HfPtSi2 (Pmma)

This crystal was derived from TiPtSi2 (Pmc21; itself made from TiSi by substitution) by replacing Ti by Hf.

Method
VASP relaxed the cell in r2SCAN, with PBE PAW potentials (Si, Hf_pv, Pt), a 450 eV cutoff, Gaussian smearing of 0.1 eV. A copy was also relaxed with PBE (VASP).

Computing times, on virtual CPUs of a shared server
Method | k-points | Work | Runs | Total CPU time
r2SCAN (VASP) | 11×9×6 | 4 cells of 8 atoms, relaxed | 27 | 2.1 h
PBE (VASP) | 11×9×6 | 4 cells of 8 atoms, relaxed | 20 | 51 min
This crystal was computed as one of a series. A total includes any relaxation, mostly from another method's geometry, and further runs for band edges, spin states, other properties or references, whose cells and meshes can differ.

A machine-learned potential finds that this structure, once disturbed, distorts and gains at least 42 meV per atom. The density of states is a broadened average over interpolated bands, and can be 20% or more from the value at the Fermi level itself.

Structure
The crystal is orthorhombic, Pmma (No. 51), with a = 7.311 Å, b = 3.624 Å, c = 4.891 Å. Its sites are Si 2e (1/4, 0, 0.670), 2f (1/4, 1/2, 0.073); Hf 2d (0, 1/2, 1/2); Pt 2a (0, 0, 0).

Properties
Property | Method and value
Formation energy (eV/atom) | r2SCAN gives −0.623, PBE gives −0.612
Volume per atom (Å³) | r2SCAN gives 16.20, PBE gives 16.35
Density of states at E_F (states/eV per atom) | r2SCAN gives 0.43, PBE gives 0.51

It has no band gap in r2SCAN, and the states at the Fermi level are mainly Hf d and Pt d. The machine-learned potential MACE-MPA-0 has no result, as it relaxes the parent to another structure.